Relaxed structures: InGa2AlSb4

Biaxial strain was applied to InGa2AlSb4 in the (001) plane. Positive strain is tensile. Indices refer to the conventional cell of the ordered crystal (Pmm2). On the tetragonal axes of the simpler crystal in which Al and Ga aren't told apart, (001) is of the type {001}. The atoms and the rest of the lattice relaxed, so that the only stress is the imposed one.

InGa2AlSb4 (Pmm2), relaxed in LDA (SIESTA):
{"group": "Pmm2", "cell": {"a": 4.381, "b": 4.385, "c": 12.376}, "sites": [["Al", "1d", 0.5, 0.5, 0.7576], ["Ga", "1a", 0, 0, 0.0008], ["Ga", "1d", 0.5, 0.5, 0.2421], ["In", "1a", 0, 0, 0.4992], ["Sb", "1b", 0, 0.5, 0.3621], ["Sb", "1b", 0, 0.5, 0.8799], ["Sb", "1c", 0.5, 0, 0.1215], ["Sb", "1c", 0.5, 0, 0.6368]]}

InGa2AlSb4 (Pmm2), -0.8% biaxial strain in the (001) plane, relaxed in r2SCAN (our DFT code):
{"group": "Pmm2", "cell": {"a": 4.381, "b": 4.384, "c": 12.595}, "sites": [["Al", "1d", 0.5, 0.5, 0.758], ["Ga", "1a", 0, 0, 0.0008], ["Ga", "1d", 0.5, 0.5, 0.2417], ["In", "1a", 0, 0, 0.4992], ["Sb", "1b", 0, 0.5, 0.3615], ["Sb", "1b", 0, 0.5, 0.88], ["Sb", "1c", 0.5, 0, 0.1213], ["Sb", "1c", 0.5, 0, 0.6374]]}

InGa2AlSb4 (Pmm2), -0.8% biaxial strain in the (001) plane, relaxed in PBEsol (VASP):
{"group": "Pmm2", "cell": {"a": 4.369, "b": 4.373, "c": 12.538}, "sites": [["Al", "1d", 0.5, 0.5, 0.7578], ["Ga", "1a", 0, 0, 0.0011], ["Ga", "1d", 0.5, 0.5, 0.2419], ["In", "1a", 0, 0, 0.4989], ["Sb", "1b", 0, 0.5, 0.3616], ["Sb", "1b", 0, 0.5, 0.8804], ["Sb", "1c", 0.5, 0, 0.1215], ["Sb", "1c", 0.5, 0, 0.6368]]}

InGa2AlSb4 (Pmm2), -0.8% biaxial strain in the (001) plane, relaxed in LDA (SIESTA):
{"group": "Pmm2", "cell": {"a": 4.346, "b": 4.35, "c": 12.474}, "sites": [["Al", "1d", 0.5, 0.5, 0.7576], ["Ga", "1a", 0, 0, 0.0008], ["Ga", "1d", 0.5, 0.5, 0.2421], ["In", "1a", 0, 0, 0.4992], ["Sb", "1b", 0, 0.5, 0.3621], ["Sb", "1b", 0, 0.5, 0.8799], ["Sb", "1c", 0.5, 0, 0.1215], ["Sb", "1c", 0.5, 0, 0.6367]]}

InGa2AlSb4 (Pmm2), -1.6% biaxial strain in the (001) plane, relaxed in r2SCAN (our DFT code):
{"group": "Pmm2", "cell": {"a": 4.345, "b": 4.349, "c": 12.687}, "sites": [["Al", "1d", 0.5, 0.5, 0.758], ["Ga", "1a", 0, 0, 0.0009], ["Ga", "1d", 0.5, 0.5, 0.2417], ["In", "1a", 0, 0, 0.4991], ["Sb", "1b", 0, 0.5, 0.3615], ["Sb", "1b", 0, 0.5, 0.8801], ["Sb", "1c", 0.5, 0, 0.1213], ["Sb", "1c", 0.5, 0, 0.6374]]}

InGa2AlSb4 (Pmm2), -1.6% biaxial strain in the (001) plane, relaxed in PBEsol (VASP):
{"group": "Pmm2", "cell": {"a": 4.333, "b": 4.337, "c": 12.635}, "sites": [["Al", "1d", 0.5, 0.5, 0.7578], ["Ga", "1a", 0, 0, 0.0011], ["Ga", "1d", 0.5, 0.5, 0.2419], ["In", "1a", 0, 0, 0.4989], ["Sb", "1b", 0, 0.5, 0.3616], ["Sb", "1b", 0, 0.5, 0.8805], ["Sb", "1c", 0.5, 0, 0.1215], ["Sb", "1c", 0.5, 0, 0.6367]]}

InGa2AlSb4 (Pmm2), -1.6% biaxial strain in the (001) plane, relaxed in LDA (SIESTA):
{"group": "Pmm2", "cell": {"a": 4.311, "b": 4.315, "c": 12.571}, "sites": [["Al", "1d", 0.5, 0.5, 0.7576], ["Ga", "1a", 0, 0, 0.0009], ["Ga", "1d", 0.5, 0.5, 0.2421], ["In", "1a", 0, 0, 0.4992], ["Sb", "1b", 0, 0.5, 0.362], ["Sb", "1b", 0, 0.5, 0.88], ["Sb", "1c", 0.5, 0, 0.1215], ["Sb", "1c", 0.5, 0, 0.6367]]}

InGa2AlSb4 (Pmm2), -2.4% biaxial strain in the (001) plane, relaxed in r2SCAN (our DFT code):
{"group": "Pmm2", "cell": {"a": 4.31, "b": 4.314, "c": 12.777}, "sites": [["Al", "1d", 0.5, 0.5, 0.758], ["Ga", "1a", 0, 0, 0.0009], ["Ga", "1d", 0.5, 0.5, 0.2417], ["In", "1a", 0, 0, 0.4991], ["Sb", "1b", 0, 0.5, 0.3614], ["Sb", "1b", 0, 0.5, 0.8802], ["Sb", "1c", 0.5, 0, 0.1213], ["Sb", "1c", 0.5, 0, 0.6373]]}

InGa2AlSb4 (Pmm2), -2.4% biaxial strain in the (001) plane, relaxed in PBEsol (VASP):
{"group": "Pmm2", "cell": {"a": 4.298, "b": 4.302, "c": 12.73}, "sites": [["Al", "1d", 0.5, 0.5, 0.7578], ["Ga", "1a", 0, 0, 0.0012], ["Ga", "1d", 0.5, 0.5, 0.2419], ["In", "1a", 0, 0, 0.4988], ["Sb", "1b", 0, 0.5, 0.3616], ["Sb", "1b", 0, 0.5, 0.8806], ["Sb", "1c", 0.5, 0, 0.1216], ["Sb", "1c", 0.5, 0, 0.6366]]}

InGa2AlSb4 (Pmm2), -2.4% biaxial strain in the (001) plane, relaxed in LDA (SIESTA):
{"group": "Pmm2", "cell": {"a": 4.276, "b": 4.28, "c": 12.667}, "sites": [["Al", "1d", 0.5, 0.5, 0.7576], ["Ga", "1a", 0, 0, 0.0009], ["Ga", "1d", 0.5, 0.5, 0.2421], ["In", "1a", 0, 0, 0.4991], ["Sb", "1b", 0, 0.5, 0.362], ["Sb", "1b", 0, 0.5, 0.8801], ["Sb", "1c", 0.5, 0, 0.1215], ["Sb", "1c", 0.5, 0, 0.6366]]}

InGa2AlSb4 (Pmm2), -2.4% biaxial strain in the (001) plane, other dimensions held, relaxed in r2SCAN (our DFT code):
{"group": "Pmm2", "cell": {"a": 4.31, "b": 4.314, "c": 12.503}, "sites": [["Al", "1d", 0.5, 0.5, 0.7581], ["Ga", "1a", 0, 0, 0.0009], ["Ga", "1d", 0.5, 0.5, 0.2416], ["In", "1a", 0, 0, 0.4991], ["Sb", "1b", 0, 0.5, 0.3612], ["Sb", "1b", 0, 0.5, 0.8803], ["Sb", "1c", 0.5, 0, 0.1213], ["Sb", "1c", 0.5, 0, 0.6376]]}

InGa2AlSb4 (Pmm2), -2.4% biaxial strain in the (001) plane, other dimensions held, relaxed in PBEsol (VASP):
{"group": "Pmm2", "cell": {"a": 4.298, "b": 4.302, "c": 12.44}, "sites": [["Al", "1d", 0.5, 0.5, 0.758], ["Ga", "1a", 0, 0, 0.0012], ["Ga", "1d", 0.5, 0.5, 0.2417], ["In", "1a", 0, 0, 0.4989], ["Sb", "1b", 0, 0.5, 0.3613], ["Sb", "1b", 0, 0.5, 0.8806], ["Sb", "1c", 0.5, 0, 0.1215], ["Sb", "1c", 0.5, 0, 0.6369]]}

InGa2AlSb4 (Pmm2), -2.4% biaxial strain in the (001) plane, other dimensions held, relaxed in LDA (SIESTA):
{"group": "Pmm2", "cell": {"a": 4.276, "b": 4.28, "c": 12.376}, "sites": [["Al", "1d", 0.5, 0.5, 0.7578], ["Ga", "1a", 0, 0, 0.0009], ["Ga", "1d", 0.5, 0.5, 0.242], ["In", "1a", 0, 0, 0.4991], ["Sb", "1b", 0, 0.5, 0.3618], ["Sb", "1b", 0, 0.5, 0.8801], ["Sb", "1c", 0.5, 0, 0.1215], ["Sb", "1c", 0.5, 0, 0.6369]]}
